Monoclinic In6C3TeS2 from first principles

This crystal was derived from In2CTe (R3m; itself made from GaAs by substitution) by replacing 66.7% of the Te by S in an ordered pattern.

GPAW relaxed the cell in PBE, with GPAW's PBE PAW data sets, plane waves to 550 eV, Gaussian smearing of 0.02 eV. A copy was also relaxed with the machine-learned potential MACE-MPA-0.

Computing times, on virtual CPUs of a shared server
Method | k-points | One run
PBE (GPAW) | 4×4×4 | 4.4 min on 2 CPUs
r2SCAN+D3(BJ) (VASP) | 4×4×4 | not given
MACE-MPA-0 | n/a | 1.3 s on 1 CPU
One run is the wall time to compute the 12-atom cell from scratch, at fixed geometry with those k-points, plus any analysis of its bands, orbitals and charges, which differs between methods.

The formation energy's elemental references include diamond-cubic C and the S8 molecule.

Property | PBE | MACE-MPA-0
Formation energy (eV/atom) | 0.309 | 0.352
Volume per atom (Å³) | 22.90 | 23.03
Bulk modulus (GPa) | n/a | 28

It has no band gap in PBE.

At 0 K, MACE-MPA-0 finds no imaginary vibration in a supercell of 48 atoms. In PBE it is unstable against its elements.

data_In6C3TeS2
_symmetry_space_group_name_H-M 'Cm'
_symmetry_Int_Tables_number 8
_cell_length_a 6.727
_cell_length_b 11.669
_cell_length_c 7.347
_cell_angle_alpha 90
_cell_angle_beta 107.68
_cell_angle_gamma 90
loop_
_atom_site_label
_atom_site_fract_x
_atom_site_fract_y
_atom_site_fract_z
C1 0.4595 0.1687 0.8801
C2 0.9607 0 0.8803
In1 0.3124 0.3343 0.939
In2 0.3113 0 0.9263
In3 0.3488 0.1769 0.5675
In4 0.8692 0 0.5677
S1 0.4599 0.3345 0.3768
Te1 0.4475 0 0.3491